Pt3Zn3AlSn (Amm2)

Pt3Zn3AlSn was derived from Pt3Zn3GaSn (Amm2; itself made from Cu3Sn by substitution) by replacing Ga by Al.

How was it computed?
PBE: plane-wave DFT (VASP), gave the structure
PET-OMAD-S: machine-learned potential, relaxed for itself

Computing times, on virtual CPUs of a shared server
Method | k-points | One run
PBE (VASP) | 8×6×6 | 2.7 min on 1 CPU
PET-OMAD-S | n/a | under 1 s on 1 CPU
One run is the wall time to compute the 8-atom cell from scratch, at fixed geometry with those k-points, plus any analysis of its bands, orbitals and charges, which differs between methods.

A machine-learned potential finds that this structure, once disturbed, distorts and gains at least 47 meV per atom. The density of states is a broadened average over interpolated bands, and can be 20% or more from the value at the Fermi level itself.

Where are the atoms?
data_Pt3Zn3AlSn
_symmetry_space_group_name_H-M 'Amm2'
_symmetry_Int_Tables_number 38
_cell_length_a 4.224
_cell_length_b 7.322
_cell_length_c 8.268
_cell_angle_alpha 90
_cell_angle_beta 90
_cell_angle_gamma 90
loop_
_atom_site_label
_atom_site_fract_x
_atom_site_fract_y
_atom_site_fract_z
Zn1 0.5 0.264 0.3784
Zn2 0 0 0.9162
Al1 0.5 0 0.6296
Sn1 0 0 0.3288
Pt1 0 0.3049 0.1253
Pt2 0.5 0 0.118

What is known of its stability?
At 0 K, PET-OMAD-S finds a vibration that is very soft or unstable.

What does the calculation predict?
Property | PBE | PET-OMAD-S
Formation energy (eV/atom) | −0.396 | −0.414
Volume per atom (Å³) | 15.98 | 15.22
Bulk modulus (GPa) | n/a | 142
Density of states at E_F (states/eV per atom) | 0.31 | n/a

It has no band gap in PBE.